Relaxed structures: In4AlP3Sb2

Films of In4AlP3Sb2 with (100) faces were cut to different thicknesses. Each has the bulk's composition, and bare surfaces. Indices refer to the conventional cell of the ordered crystal (I-4m2). The in-plane lattice was held at the bulk's, and all atoms relaxed.

In4AlP3Sb2 (I-4m2), relaxed in r2SCAN+D3(BJ)-ATM:
{"group": "I-4m2", "cell": {"a": 4.293, "c": 30.239}, "sites": [["Al", "2a", 0, 0, 0], ["In", "4e", 0, 0, 0.2032], ["In", "4e", 0, 0, 0.391], ["P", "2c", 0, 0.5, 0.25], ["P", "4f", 0, 0.5, 0.6561], ["Sb", "4f", 0, 0.5, 0.0508]]}

The (100) surface of In4AlP3Sb2 (I-4m2), 4.3 Å film, relaxed in HSE06:
20
Lattice="30.3478 0 0 0 4.3026 0 0 0 15.1427" pbc="T T F"
Sb 29.012 0 5.612
Sb 15.937 0 5.919
P 22.553 0 6.608
P 4.049 0 6.73
P 10.715 0 6.678
In 27.746 2.151 6.82
Al 15.208 2.151 7.302
In 9.573 2.151 7.387
In 21.47 2.151 7.364
In 18.235 0 7.495
In 3.061 2.151 7.648
Al 0.034 0 7.841
In 6.296 0 7.779
In 24.747 0 7.756
In 12.573 0 8.323
P 19.223 2.151 8.412
P 7.38 2.151 8.535
P 25.889 2.151 8.465
Sb 0.763 2.151 9.224
Sb 13.838 2.151 9.531

The (100) surface of In4AlP3Sb2 (I-4m2), 4.3 Å film, relaxed in PBEsol:
20
Lattice="30.2067 0 0 0 4.2901 0 0 0 15.1427" pbc="T T F"
Sb 28.856 0 5.577
Sb 15.782 0 5.906
P 10.728 0 6.592
P 22.48 0 6.7
P 3.978 0 6.768
In 27.67 2.145 6.878
In 9.585 2.145 7.315
Al 15.122 2.145 7.338
In 18.109 0 7.436
In 21.378 2.145 7.433
In 6.275 0 7.71
In 3.006 2.145 7.707
Al 0.019 0 7.805
In 24.688 0 7.828
In 12.567 0 8.265
P 7.376 2.145 8.443
P 19.081 2.145 8.374
P 25.832 2.145 8.551
Sb 0.679 2.145 9.237
Sb 13.753 2.145 9.566

The (100) surface of In4AlP3Sb2 (I-4m2), 4.3 Å film, relaxed in r2SCAN:
20
Lattice="30.3473 0 0 0 4.3099 0 0 0 15.1427" pbc="T T F"
Sb 29.008 0 5.603
Sb 15.916 0 5.916
P 22.562 0 6.64
P 4.034 0 6.74
P 10.734 0 6.652
In 27.752 2.155 6.824
Al 15.196 2.155 7.303
In 9.591 2.155 7.364
In 21.476 2.155 7.39
In 18.227 0 7.478
In 3.054 2.155 7.665
Al 0.023 0 7.84
In 6.302 0 7.753
In 24.765 0 7.779
In 12.578 0 8.319
P 19.208 2.155 8.403
P 7.388 2.155 8.503
P 25.908 2.155 8.49
Sb 0.743 2.155 9.227
Sb 13.834 2.155 9.539

The (100) surface of In4AlP3Sb2 (I-4m2), 4.3 Å film, relaxed in r2SCAN+D3(BJ)-ATM:
20
Lattice="30.2379 0 0 0 4.2935 0 0 0 15.1427" pbc="T T F"
Sb 28.945 0 5.572
Sb 15.834 0 5.902
P 22.47 0 6.612
P 4.005 0 6.742
P 10.71 0 6.695
In 27.678 2.146 6.788
Al 15.138 2.146 7.306
In 9.562 2.146 7.407
In 21.386 2.146 7.376
In 18.141 0 7.469
In 24.681 0 7.736
In 3.022 2.146 7.673
Al 0.019 0 7.837
In 6.267 0 7.767
In 12.559 0 8.354
P 19.124 2.146 8.401
P 25.829 2.146 8.447
P 7.351 2.146 8.531
Sb 0.715 2.146 9.241
Sb 13.826 2.146 9.57

The (100) surface of In4AlP3Sb2 (I-4m2), 6.4 Å film, relaxed in HSE06:
30
Lattice="30.3478 0 0 0 4.3026 0 0 0 17.2854" pbc="T T F"
Sb 16.797 4.302 6.09
Sb 28.831 4.302 6.176
P 4.723 4.302 6.344
P 10.495 4.302 6.346
P 22.722 4.302 6.347
In 3.455 2.151 6.835
In 9.253 2.151 6.888
Al 15.492 2.151 6.858
In 21.485 2.151 6.893
In 27.282 2.151 6.915
Sb 1.259 2.151 8.643
P 7.391 2.151 8.643
Sb 13.525 2.151 8.643
P 19.614 2.151 8.643
P 25.412 2.151 8.643
In 5.93 4.302 8.643
In 11.706 4.302 8.643
In 18.137 4.302 8.643
In 23.945 4.302 8.643
Al 29.988 4.302 8.643
In 9.253 2.151 10.397
Al 15.492 2.151 10.428
In 21.485 2.151 10.392
In 27.282 2.151 10.371
In 3.455 2.151 10.451
P 4.723 4.302 10.941
P 10.495 4.302 10.939
P 22.722 4.302 10.938
Sb 28.831 4.302 11.109
Sb 16.797 4.302 11.196

The (100) surface of In4AlP3Sb2 (I-4m2), 6.4 Å film, relaxed in PBEsol:
30
Lattice="30.2067 0 0 0 4.2901 0 0 0 17.2854" pbc="T T F"
Sb 16.739 4.29 6.089
Sb 28.697 0 6.169
P 4.714 4.29 6.338
P 10.458 4.29 6.334
P 22.63 4.29 6.336
In 3.449 2.144 6.861
In 9.216 2.145 6.903
Al 15.435 2.145 6.885
In 21.394 2.145 6.91
In 27.155 2.145 6.935
Sb 1.235 2.145 8.643
P 7.346 2.145 8.643
Sb 13.443 2.145 8.643
P 19.514 2.145 8.643
P 25.274 2.145 8.643
In 5.887 4.29 8.643
In 11.62 4.29 8.643
In 18.039 4.29 8.643
In 23.809 4.29 8.643
Al 29.813 4.29 8.643
In 3.449 2.145 10.424
In 9.216 2.145 10.382
Al 15.435 2.145 10.4
In 21.394 2.144 10.375
In 27.155 2.144 10.35
P 4.714 4.29 10.947
P 22.63 4.29 10.95
P 10.458 4.29 10.951
Sb 28.697 4.289 11.117
Sb 16.739 4.29 11.196

The (100) surface of In4AlP3Sb2 (I-4m2), 6.4 Å film, relaxed in r2SCAN:
30
Lattice="30.3473 0 0 0 4.3099 0 0 0 17.2854" pbc="T T F"
Sb 16.798 4.309 6.083
Sb 28.824 4.309 6.173
P 4.732 4.309 6.337
P 10.501 4.309 6.338
P 22.722 4.309 6.338
In 3.464 2.154 6.833
Al 15.493 2.154 6.849
In 9.257 2.154 6.883
In 21.484 2.154 6.887
In 27.274 2.154 6.914
Sb 1.257 2.154 8.643
P 7.392 2.154 8.643
Sb 13.53 2.154 8.643
P 19.611 2.154 8.643
P 25.399 2.154 8.643
In 5.931 4.309 8.643
In 11.704 4.309 8.643
In 18.132 4.309 8.643
In 23.932 4.309 8.643
Al 29.983 4.309 8.643
In 9.257 2.154 10.402
Al 15.493 2.154 10.437
In 21.484 2.155 10.398
In 27.274 2.155 10.372
In 3.464 2.154 10.452
P 4.732 4.309 10.948
P 10.501 4.309 10.947
P 22.722 4.309 10.948
Sb 28.824 0 11.112
Sb 16.798 4.309 11.203

The (100) surface of In4AlP3Sb2 (I-4m2), 6.4 Å film, relaxed in r2SCAN+D3(BJ)-ATM:
30
Lattice="30.2379 0 0 0 4.2935 0 0 0 17.2854" pbc="T T F"
Sb 16.746 4.293 6.081
Sb 28.724 4.293 6.173
P 4.72 4.293 6.336
P 10.468 4.293 6.337
P 22.643 4.293 6.335
In 3.448 2.146 6.833
Al 15.439 2.146 6.85
In 9.22 2.146 6.883
In 21.403 2.146 6.886
In 27.171 2.146 6.914
Sb 1.251 2.146 8.643
P 7.365 2.146 8.643
Sb 13.483 2.146 8.643
P 19.54 2.146 8.643
P 25.305 2.146 8.643
In 5.906 4.293 8.643
In 11.658 4.293 8.643
In 18.063 4.293 8.643
In 23.84 4.293 8.643
Al 29.87 4.293 8.643
In 9.22 2.146 10.403
Al 15.439 2.146 10.436
In 21.403 2.146 10.399
In 27.171 2.146 10.371
In 3.448 2.146 10.452
P 4.72 4.293 10.949
P 10.468 4.293 10.948
P 22.643 4.293 10.95
Sb 28.724 4.293 11.113
Sb 16.746 4.293 11.204

The (100) surface of In4AlP3Sb2 (I-4m2), 8.6 Å film, relaxed in HSE06:
40
Lattice="30.3478 0 0 0 4.3026 0 0 0 19.4281" pbc="T T F"
Sb 28.665 4.302 5.921
P 4.873 4.302 6.144
Sb 16.801 4.302 6.258
P 10.585 4.302 6.391
P 22.602 4.302 6.456
In 3.622 2.151 6.673
In 9.385 2.151 7.03
In 27.301 2.151 6.982
Al 15.562 2.151 7.145
In 21.452 2.151 7.182
Al 30.138 4.302 8.151
Sb 1.36 2.151 8.317
In 6.037 4.302 8.419
In 11.856 4.302 8.604
In 24.042 4.302 8.567
P 7.459 2.151 8.658
P 25.483 2.151 8.718
In 18.183 4.302 8.752
Sb 13.618 2.151 8.928
P 19.628 2.151 8.929
P 4.454 4.302 10.499
Sb 28.792 4.302 10.5
In 3.009 2.151 10.676
P 10.309 4.302 10.71
In 27.03 2.151 10.824
P 22.633 4.302 10.77
In 8.868 2.151 10.861
In 21.21 2.151 11.009
Sb 16.534 4.302 11.111
Al 14.964 2.151 11.278
In 6.278 4.302 12.247
Al 0.388 4.302 12.283
In 12.127 4.302 12.446
In 24.559 4.302 12.398
In 18.796 4.302 12.755
P 7.428 2.151 12.973
P 25.759 2.151 13.037
Sb 1.627 2.151 13.17
P 20.046 2.151 13.284
Sb 13.491 2.151 13.507

The (100) surface of In4AlP3Sb2 (I-4m2), 8.6 Å film, relaxed in PBEsol:
40
Lattice="30.2067 0 0 0 4.2901 0 0 0 19.4281" pbc="T T F"
Sb 28.528 4.289 5.887
P 4.889 0 6.159
Sb 16.725 4.289 6.268
P 10.548 4.289 6.411
P 22.485 4.289 6.43
In 3.639 2.145 6.712
In 27.19 2.144 6.987
In 9.354 2.144 7.081
Al 15.498 2.144 7.188
In 21.347 2.144 7.193
Al 29.984 4.289 8.121
Sb 1.348 2.144 8.307
In 6.01 4.29 8.449
In 23.921 4.289 8.539
In 11.787 4.289 8.635
P 7.422 2.144 8.695
P 25.354 2.144 8.697
In 18.079 4.29 8.765
P 19.518 2.144 8.93
Sb 13.545 2.144 8.963
Sb 28.648 0 10.465
P 4.415 4.289 10.498
In 2.975 2.144 10.663
P 10.25 4.29 10.731
P 22.526 4.289 10.733
In 26.891 2.145 10.793
In 8.818 2.145 10.889
In 21.113 2.144 10.979
Sb 16.451 0 11.121
Al 14.88 2.145 11.307
Al 0.394 4.29 12.24
In 6.243 4.29 12.235
In 24.457 0 12.347
In 12.087 0 12.441
In 18.743 4.289 12.716
P 7.382 2.144 12.998
P 25.651 2.145 13.017
Sb 1.622 2.145 13.16
P 19.992 2.144 13.269
Sb 13.425 2.145 13.541

The (100) surface of In4AlP3Sb2 (I-4m2), 8.6 Å film, relaxed in r2SCAN:
40
Lattice="30.3473 0 0 0 4.3099 0 0 0 19.4281" pbc="T T F"
Sb 28.662 4.309 5.912
P 4.892 4.309 6.137
Sb 16.803 4.309 6.258
P 10.589 4.309 6.39
P 22.598 4.309 6.44
In 3.64 2.154 6.667
In 9.387 2.154 7.032
In 27.295 2.154 6.969
Al 15.56 2.154 7.134
In 21.448 2.154 7.173
Al 30.135 4.309 8.146
Sb 1.36 2.154 8.299
In 6.038 4.309 8.424
In 11.851 4.309 8.612
In 24.035 4.309 8.558
P 7.458 2.154 8.663
P 25.475 2.154 8.709
In 18.177 4.309 8.761
Sb 13.619 2.154 8.924
P 19.624 2.154 8.928
P 4.45 4.309 10.5
Sb 28.792 4.309 10.504
In 3.003 2.154 10.667
P 10.302 4.309 10.719
In 27.025 2.154 10.817
P 22.632 4.309 10.765
In 8.862 2.154 10.87
In 21.212 2.154 11.004
Sb 16.534 4.309 11.129
Al 14.961 2.154 11.282
Al 0.386 4.309 12.294
In 6.274 4.309 12.255
In 24.561 4.309 12.396
In 12.121 4.309 12.459
In 18.813 4.309 12.761
P 7.425 2.154 12.988
P 25.762 2.155 13.038
Sb 1.629 2.154 13.17
P 20.066 2.154 13.291
Sb 13.488 2.154 13.516

The (100) surface of In4AlP3Sb2 (I-4m2), 8.6 Å film, relaxed in r2SCAN+D3(BJ)-ATM:
40
Lattice="30.2379 0 0 0 4.2935 0 0 0 19.4281" pbc="T T F"
Sb 28.555 4.293 5.921
P 4.874 4.293 6.134
Sb 16.756 4.293 6.256
P 10.551 4.293 6.377
P 22.525 4.293 6.448
In 3.621 2.146 6.672
In 9.349 2.146 7.026
In 27.192 2.146 6.988
Al 15.512 2.146 7.136
In 21.373 2.146 7.183
Al 30.021 4.293 8.154
Sb 1.353 2.146 8.309
In 6.013 4.293 8.42
In 11.808 4.293 8.597
In 23.948 4.293 8.569
P 7.429 2.146 8.66
P 25.383 2.146 8.729
In 18.11 4.293 8.762
Sb 13.572 2.146 8.919
P 19.554 2.146 8.936
P 4.435 4.293 10.492
Sb 28.691 4.293 10.509
In 2.991 2.146 10.666
P 10.264 4.293 10.699
In 26.927 2.146 10.831
P 22.548 4.293 10.768
In 8.829 2.146 10.859
In 21.132 2.146 11.008
Sb 16.472 4.293 11.119
Al 14.902 2.146 11.275
In 6.254 4.293 12.245
Al 0.393 4.293 12.293
In 12.073 4.293 12.44
In 24.468 4.293 12.402
In 18.74 4.293 12.756
P 7.406 2.146 12.981
P 25.67 2.146 13.051
Sb 1.637 2.146 13.172
P 19.992 2.146 13.294
Sb 13.436 2.146 13.507
